Monoclinic GaAl6Sb3As4 from first principles

GaAl6Sb3As4 was derived from GaAl6P3As4 (C2/m; itself made from AlAs by substitution) by replacing P by Sb.

The geometry is from PBEsol (our DFT code, 420 eV cutoff) under symmetry constraints. Values from the hybrid HSE06 (our DFT code), the machine-learned potential PET-OMat-S and r2SCAN (our DFT code) follow a separate relaxation.

Computing times, on virtual CPUs of a shared AMD EPYC server
Method | k-points | One run
PBEsol (our DFT code) | 9×9×3 | 1.9 min on 1 CPU
SCAN+rVV10 (VASP) | 9×9×3 | not given
r2SCAN (our DFT code) | 9×9×3 | 1.7 min on 1 CPU
HSE06 (our DFT code) | 9×9×3 | 1.8 min on 12 CPUs
PET-OMat-S | n/a | under 1 s on 1 CPU
One run is the wall time to compute the 14-atom cell from scratch, at fixed geometry with those k-points, plus any analysis of its bands, orbitals and charges, which differs between methods.

HSE06 tends to make a metal's bands too wide and its moments too large, so a GGA is often nearer to measurement. The density of states is a broadened average over interpolated bands, and can be 20% or more from the value at the Fermi level itself.

Formation energy (eV/atom): PBEsol gives −0.100, HSE06 gives −0.120, PET-OMat-S gives −0.062, r2SCAN gives −0.101
Volume per atom (Å³): PBEsol gives 20.27, HSE06 gives 20.47, PET-OMat-S gives 21.07, r2SCAN gives 20.60
Bulk modulus (GPa): PBEsol gives 74, r2SCAN gives 72
Density of states within 0.4 eV of E_F (states/eV per atom): PBEsol gives 0.36, HSE06 gives 0.28, r2SCAN gives 0.33
Shear modulus (GPa): PBEsol gives 28, r2SCAN gives 33
Debye temperature from elasticity (K): PBEsol gives 283, r2SCAN gives 306
Highest phonon at Γ (cm⁻¹): PBEsol gives 278, PET-OMat-S gives 271, r2SCAN gives 278

It has no band gap in PBEsol. It has none in HSE06 either.

At 0 K, PBEsol finds no imaginary vibration at the zone centre, though PET-OMat-S finds almost no stiffness against one strain.

data_GaAl6Sb3As4
_symmetry_space_group_name_H-M 'C2/m'
_symmetry_Int_Tables_number 12
_cell_length_a 12.746
_cell_length_b 3.765
_cell_length_c 11.841
_cell_angle_alpha 90
_cell_angle_beta 92.53
_cell_angle_gamma 90
loop_
_atom_site_label
_atom_site_fract_x
_atom_site_fract_y
_atom_site_fract_z
Al1 0.4553 0 0.2467
Al2 0.1493 0 0.0894
Al3 0.2773 0 0.6289
Sb1 0.8082 0 0.1427
Sb2 0 0.5 0
Ga1 0 0 0.5
As1 0.3566 0 0.4297
As2 0.0884 0 0.2906